Relaxed structures: Y3Pt2Au3

One point defect at a time was put into Y3Pt2Au3: Pt-on-Au antisite; Au interstitial. The perfect cell has 24 atoms. Its lattice was held, and the atoms relaxed.

Y3Pt2Au3 (P31m), relaxed in r2SCAN:
{"group": "P31m", "cell": {"a": 7.34, "c": 3.656}, "sites": [["Au", "3c", 0, 0.7702, 0.4991], ["Pt", "2b", "1/3", "2/3", 0.5006], ["Y", "3c", 0, 0.3977, 0.0005]]}

Y3Pt2Au3 (P31m), relaxed in PBEsol:
{"group": "P31m", "cell": {"a": 7.253, "c": 3.637}, "sites": [["Au", "3c", 0, 0.2299, 0.5006], ["Pt", "2b", "1/3", "2/3", 0.4997], ["Y", "3c", 0, 0.6038, 0.9996]]}

A neutral Pt-on-Au antisite in Y3Pt2Au3 (P31m), 24-atom cell, relaxed in r2SCAN:
24
Lattice="-7.3404 0 -3.6563 3.6702 6.357 -3.6563 3.6702 -6.357 -3.6563" pbc="T T T"
Au -0.825 -1.431 -9.157
Au 1.652 -0.001 -9.157
Pt -0.856 1.482 -9.143
Y -2.286 -3.883 -7.301
Y 1.448 -2.508 -7.3
Y -2.823 0.045 -7.333
Y 4.506 0.038 -7.301
Y 1.373 2.467 -7.333
Y -2.176 3.768 -7.338
Pt -0.033 -4.239 -5.486
Pt -3.646 -2.101 -5.508
Pt 3.688 -2.091 -5.486
Pt -3.687 2.14 -5.464
Pt 3.643 2.106 -5.508
Pt -0.01 4.263 -5.464
Au -0.843 -1.472 -5.433
Au 1.696 -0.006 -5.433
Au -0.852 1.476 -5.392
Y -2.948 -0.005 -3.655
Y 1.479 2.551 -3.655
Y 1.492 -2.584 -3.65
Au -0.839 -1.478 -1.854
Au 1.699 -0.012 -1.854
Au -0.852 1.475 -1.909

A neutral Pt-on-Au antisite in Y3Pt2Au3 (P31m), 24-atom cell, relaxed in PBEsol:
24
Lattice="-7.2527 0 -3.6373 3.6264 6.281 -3.6373 3.6264 -6.281 -3.6373" pbc="T T T"
Au -0.817 -1.417 -9.109
Au 1.636 -0.001 -9.109
Pt -0.842 1.459 -9.097
Y -2.264 -3.848 -7.266
Y 1.422 -2.464 -7.259
Y -2.778 0.043 -7.291
Y 4.464 0.037 -7.266
Y 1.352 2.427 -7.291
Y -2.159 3.74 -7.298
Pt -0.034 -4.188 -5.458
Pt -3.605 -2.081 -5.478
Pt 3.644 -2.064 -5.458
Pt 3.605 2.082 -5.478
Au -0.834 -1.453 -5.395
Au 1.675 -0.004 -5.395
Au -0.841 1.457 -5.357
Pt -3.641 2.114 -5.434
Pt -0.011 4.21 -5.434
Y 1.469 -2.544 -3.635
Y -2.906 -0.007 -3.636
Y 1.459 2.514 -3.636
Au -0.83 -1.459 -1.855
Au 1.678 -0.011 -1.855
Au -0.841 1.457 -1.906

A neutral Au interstitial in Y3Pt2Au3 (P31m), 24-atom cell, relaxed in r2SCAN:
{"group": "R3m", "cell": {"a": 12.714, "c": 10.969}, "sites": [["Au", "3a", 0, 0, 0.0083], ["Au", "9b", 0.0767, 0.1533, 0.4891], ["Au", "9b", 0.0798, 0.1597, 0.8142], ["Au", "9b", 0.0816, 0.1632, 0.1975], ["Pt", "18c", 0.0024, 0.3341, 0.4993], ["Y", "9b", 0.1957, 0.3914, 0.0013], ["Y", "9b", 0.1982, 0.3963, 0.6663], ["Y", "9b", 0.2018, 0.4037, 0.3301]]}

A neutral Au interstitial in Y3Pt2Au3 (P31m), 24-atom cell, relaxed in PBEsol:
{"group": "R3m", "cell": {"a": 12.562, "c": 10.912}, "sites": [["Au", "3a", 0, 0, 0.0096], ["Au", "9b", 0.0768, 0.1535, 0.4863], ["Au", "9b", 0.0791, 0.1582, 0.8139], ["Au", "9b", 0.0805, 0.1611, 0.2012], ["Pt", "18c", 0.0025, 0.3343, 0.4991], ["Y", "9b", 0.1944, 0.3888, 0.0015], ["Y", "9b", 0.1985, 0.3971, 0.6665], ["Y", "9b", 0.2025, 0.405, 0.3292]]}
